Crystal record: Mn2BiAs (P-6m2)

Mn2BiAs was modelled from Mn2PAs (P-6m2; itself made from MnAs by substitution) by replacing P by Bi.

Method
Structure relaxed by PBEsol in the program GPAW. Also run on that structure: r2SCAN (VASP). Relaxed separately: the machine-learned potential SevenNet-l3i5 and RPBE (VASP).

Computing times, on virtual CPUs of a shared server
Method | k-points | One run
PBEsol (GPAW) | 12×12×7 | 1.9 min on 6 CPUs
RPBE (VASP) | 12×12×7 | not given
r2SCAN (VASP) | 12×12×7 | not given
SevenNet-l3i5 | n/a | under 1 s on 1 CPU
One run is the wall time to compute the 4-atom cell from scratch, at fixed geometry with those k-points, plus any analysis of its bands, orbitals and charges, which differs between methods.

The density of states is a broadened average over interpolated bands, and can be 20% or more from the value at the Fermi level itself. The formation energy's elemental references include antiferromagnetic fcc Mn. The Fermi velocity is from interpolated bands, which at times puts it 10 to 20% too low. The spins were started parallel, and another order may lie lower.

Properties
Property | PBEsol | SevenNet-l3i5 | r2SCAN | RPBE
Formation energy (eV/atom) | 0.099 | −0.011 | n/a | n/a
Spin moment per atom (μB) | 1.45 | n/a | 1.71 | 1.73
Volume per atom (Å³) | 18.14 | 19.87 | n/a | 20.69
Bulk modulus (GPa) | n/a | 64 | n/a | n/a
Density of states at E_F (states/eV per atom) | 0.55 | n/a | 0.49 | 0.62
Mean Fermi velocity (10⁵ m/s) | 4.0 | n/a | 4.9 | 4.0

It has no band gap in PBEsol, and the states at the Fermi level are mainly Mn d.

Stability
At 0 K, SevenNet-l3i5 finds a vibration that is very soft or unstable. In PBEsol it is unstable against its elements.

Structure
The crystal is hexagonal (P-6m2). Its primitive cell in POSCAR format:
Mn2BiAs
1.0
3.7898 0 0
-1.8949 3.282 0
0 0 5.8336
Bi Mn As
1 2 1
Direct
0.6667 0.3333 0.5
0 0 0.7834
0 0 0.2166
0.3333 0.6667 0